Relaxed structures: SnSi4C5

A uniaxial stress strained SnSi4C5 along [0001]. Positive strain is tensile. Indices refer to the conventional cell of the ordered crystal (P3m1). The atoms and the rest of the lattice relaxed, so that the only stress is the imposed one.

SnSi4C5 (P3m1), -2% uniaxial strain along [0001], relaxed in PBEsol (VASP):
{"group": "P3m1", "cell": {"a": 3.183, "c": 12.806}, "sites": [["C", "1a", 0, 0, 0.5678], ["C", "1a", 0, 0, 0.9509], ["C", "1b", "1/3", "2/3", 0.1422], ["C", "1b", "1/3", "2/3", 0.7585], ["C", "1c", "2/3", "1/3", 0.3302], ["Si", "1a", 0, 0, 0.8046], ["Si", "1b", "1/3", "2/3", 0.6123], ["Si", "1b", "1/3", "2/3", 0.9965], ["Si", "1c", "2/3", "1/3", 0.1877], ["Sn", "1a", 0, 0, 0.3992]]}

SnSi4C5 (P3m1), -1% uniaxial strain along [0001], relaxed in PBEsol (VASP):
{"group": "P3m1", "cell": {"a": 3.179, "c": 12.936}, "sites": [["C", "1a", 0, 0, 0.5676], ["C", "1a", 0, 0, 0.9506], ["C", "1b", "1/3", "2/3", 0.1419], ["C", "1b", "1/3", "2/3", 0.7583], ["C", "1c", "2/3", "1/3", 0.3298], ["Si", "1a", 0, 0, 0.8049], ["Si", "1b", "1/3", "2/3", 0.6126], ["Si", "1b", "1/3", "2/3", 0.9968], ["Si", "1c", "2/3", "1/3", 0.188], ["Sn", "1a", 0, 0, 0.3995]]}

SnSi4C5 (P3m1), +1% uniaxial strain along [0001], relaxed in PBEsol (VASP):
{"group": "P3m1", "cell": {"a": 3.171, "c": 13.198}, "sites": [["C", "1a", 0, 0, 0.5674], ["C", "1a", 0, 0, 0.9501], ["C", "1b", "1/3", "2/3", 0.1413], ["C", "1b", "1/3", "2/3", 0.7579], ["C", "1c", "2/3", "1/3", 0.329], ["Si", "1a", 0, 0, 0.8055], ["Si", "1b", "1/3", "2/3", 0.6132], ["Si", "1b", "1/3", "2/3", 0.9973], ["Si", "1c", "2/3", "1/3", 0.1885], ["Sn", "1a", 0, 0, 0.3999]]}

SnSi4C5 (P3m1), +2% uniaxial strain along [0001], relaxed in PBEsol (VASP):
{"group": "P3m1", "cell": {"a": 3.168, "c": 13.328}, "sites": [["C", "1a", 0, 0, 0.5675], ["C", "1a", 0, 0, 0.9499], ["C", "1b", "1/3", "2/3", 0.1411], ["C", "1b", "1/3", "2/3", 0.7578], ["C", "1c", "2/3", "1/3", 0.3286], ["Si", "1a", 0, 0, 0.8057], ["Si", "1b", "1/3", "2/3", 0.6135], ["Si", "1b", "1/3", "2/3", 0.9974], ["Si", "1c", "2/3", "1/3", 0.1886], ["Sn", "1a", 0, 0, 0.3999]]}

SnSi4C5 (P3m1), +2% uniaxial strain along [0001], other dimensions held, relaxed in PBEsol (VASP):
{"group": "P3m1", "cell": {"a": 3.175, "c": 13.328}, "sites": [["C", "1a", 0, 0, 0.5675], ["C", "1a", 0, 0, 0.9499], ["C", "1b", "1/3", "2/3", 0.1412], ["C", "1b", "1/3", "2/3", 0.7578], ["C", "1c", "2/3", "1/3", 0.3287], ["Si", "1a", 0, 0, 0.8056], ["Si", "1b", "1/3", "2/3", 0.6134], ["Si", "1b", "1/3", "2/3", 0.9974], ["Si", "1c", "2/3", "1/3", 0.1886], ["Sn", "1a", 0, 0, 0.3998]]}
